Relaxed structures: NbWO4

One point defect at a time was put into NbWO4: W vacancy; Nb-on-W antisite. The perfect cell has 24 atoms. Its lattice was held, and the atoms relaxed.

A neutral W vacancy in NbWO4 (Cmmm), 24-atom cell, relaxed in LDA (Quantum ESPRESSO):
{"group": "Immm", "cell": {"a": 6.939, "b": 6.994, "c": 10.992}, "sites": [["Nb", "4i", 0, 0, 0.1174], ["Nb", "4i", 0, 0, 0.3718], ["O", "4e", 0.2247, 0, 0], ["O", "4f", 0.1824, 0, 0.5], ["O", "8l", 0, 0.2873, 0.1352], ["O", "8l", 0, 0.2948, 0.3728], ["O", "8m", 0.2199, 0, 0.2454], ["W", "2b", 0, 0.5, 0.5], ["W", "4j", 0, 0.5, 0.235]]}

A neutral Nb-on-W antisite in NbWO4 (Cmmm), 24-atom cell, relaxed in LDA (Quantum ESPRESSO):
{"group": "Immm", "cell": {"a": 6.939, "b": 6.994, "c": 10.992}, "sites": [["Nb", "2d", 0, 0.5, 0], ["Nb", "4i", 0, 0, 0.1243], ["Nb", "4i", 0, 0, 0.3734], ["O", "4e", 0.2193, 0, 0], ["O", "4f", 0.2153, 0, 0.5], ["O", "8l", 0, 0.2861, 0.377], ["O", "8l", 0, 0.2886, 0.1306], ["O", "8m", 0.2201, 0, 0.2486], ["W", "2b", 0, 0.5, 0.5], ["W", "4j", 0, 0.5, 0.254]]}
